Relaxed structures: Mg2PdZn

Films of Mg2PdZn with (110) faces were cut to different thicknesses. Each has the bulk's composition, and bare surfaces. The in-plane lattice was held at the bulk's, and all atoms relaxed.

Mg2PdZn (P4/mmm), relaxed in PBEsol (VASP):
{"group": "P4/mmm", "cell": {"a": 3.178, "c": 6.468}, "sites": [["Mg", "2h", 0.5, 0.5, 0.2638], ["Pd", "1b", 0, 0, 0.5], ["Zn", "1a", 0, 0, 0]]}

The (110) surface of Mg2PdZn (P4/mmm), 4.5 Å film, relaxed in PBEsol (VASP):
8
Lattice="6.4603 0 0 0 4.4971 0 0 0 15.2689" pbc="T T F"
Mg 1.728 0 6.335
Mg 4.732 0 6.335
Zn 0 2.249 6.748
Pd 3.23 2.249 6.728
Zn 0 0 8.521
Pd 3.23 0 8.541
Mg 1.728 2.249 8.934
Mg 4.732 2.249 8.934

The (110) surface of Mg2PdZn (P4/mmm), 6.8 Å film, relaxed in PBEsol (VASP):
12
Lattice="6.4603 0 0 0 4.4971 0 0 0 17.5379" pbc="T T F"
Mg 1.709 0 6.424
Mg 4.751 0 6.424
Zn 0 2.249 6.452
Pd 3.23 2.249 6.671
Zn 0 0 8.769
Pd 3.23 0 8.769
Mg 1.672 2.249 8.769
Mg 4.788 2.249 8.769
Pd 3.23 2.249 10.867
Mg 1.709 0 11.114
Mg 4.751 0 11.114
Zn 0 2.249 11.086

The (110) surface of Mg2PdZn (P4/mmm), 9.1 Å film, relaxed in PBEsol (VASP):
16
Lattice="6.4603 0 0 0 4.4971 0 0 0 19.8068" pbc="T T F"
Mg 1.7 0 6.394
Mg 4.76 0 6.394
Zn 0 2.249 6.613
Pd 3.23 2.249 6.704
Zn 0 0 8.618
Pd 3.23 0 8.716
Mg 1.691 2.249 8.84
Mg 4.769 2.249 8.84
Mg 1.691 0 10.967
Mg 4.769 0 10.967
Pd 3.23 2.249 11.091
Zn 0 2.249 11.189
Pd 3.23 0 13.103
Zn 0 0 13.194
Mg 1.7 2.249 13.413
Mg 4.76 2.249 13.413
